Relaxed structures: AlB3N4

The amount of Si in AlB3N4 was varied, by putting it in place of one N atom (site 5 of 8) in cells of 32 and 16 atoms. In each cell the atoms and the lattice relaxed.

AlB3N4 (Cm), relaxed in PBE (VASP):
{"group": "Cm", "cell": {"a": 10.067, "b": 2.69, "c": 9.463, "beta": 118.31}, "sites": [["Al", "2a", 0.0034, 0.5, 0.9191], ["Al", "2a", 0.2325, 0.5, 0.6957], ["B", "2a", 0.0012, 0, 0.1764], ["B", "2a", 0.2479, 0, 0.4431], ["B", "2a", 0.2564, 0.5, 0.2132], ["B", "2a", 0.2571, 0, 0.9766], ["B", "2a", 0.4964, 0.5, 0.6635], ["B", "2a", 0.4994, 0, 0.4097], ["N", "2a", 0.1754, 0, 0.7803], ["N", "2a", 0.18, 0.5, 0.4811], ["N", "2a", 0.1909, 0, 0.258], ["N", "2a", 0.2088, 0.5, 0.0319], ["N", "2a", 0.4333, 0.5, 0.7788], ["N", "2a", 0.4374, 0, 0.0714], ["N", "2a", 0.4394, 0.5, 0.3061], ["N", "2a", 0.4405, 0, 0.5452]]}

Si substituting for N (site 5 of 8) in AlB3N4 (Cm), 6.25% Si, spin-polarized, relaxed in PBE (VASP):
32
Lattice="-5.1828 1.3604 0.0277 0.0065 5.4662 -0.0086 -0.6781 -1.354 -8.433" pbc="T T T"
N -3.827 1.435 -8.224
N -3.814 4.069 -8.212
N -1.747 0.045 -7.893
N -1.714 2.721 -7.927
B -1.634 4.107 -7.073
B -1.504 1.39 -7.006
B -3.993 1.536 -6.69
B -4.024 3.908 -6.679
N -5.027 2.748 -6.242
Si -5.084 5.498 -6.238
N -2.614 1.417 -5.856
N -2.689 4.07 -5.854
B -2.525 0.012 -4.958
B -2.494 2.735 -4.941
B -5.291 2.732 -4.66
B -5.275 5.437 -4.379
N -1.02 0.043 -4.326
N -0.996 2.688 -4.294
N -3.755 2.726 -3.814
N -3.749 5.467 -3.739
B -3.7 1.371 -2.783
B -3.687 4.088 -2.802
Al -1.385 0.016 -2.518
Al -1.36 2.71 -2.502
N -2.358 4.092 -1.907
N -4.877 1.372 -1.809
N -2.391 1.371 -1.838
N -4.851 4.089 -1.815
Al -4.795 2.732 -0.619
Al -4.763 5.465 -0.646
B -2.402 4.076 -0.314
B -2.441 1.393 -0.238

Si substituting for N (site 5 of 8) in AlB3N4 (Cm), 12.5% Si, relaxed in PBE (VASP):
16
Lattice="0 -2.6924 0 -5.5199 1.3462 0.3287 -0.2239 1.3462 -8.8308" pbc="T T T"
N -3.533 1.346 -8.487
N -1.389 0 -8.338
B -1.095 1.346 -7.573
B -3.538 1.346 -6.974
Si -4.893 0 -6.186
N -2.209 1.346 -6.162
B -1.853 0 -5.463
N -0.868 0 -4.387
B -5.411 0 -4.194
N -4.185 0 -3.343
Al -1.541 0 -2.515
B -4.053 1.346 -2.531
N -2.591 -1.346 -1.787
N -5.296 1.346 -1.488
Al -5.109 0 -0.317
B -2.581 -1.346 -0.235
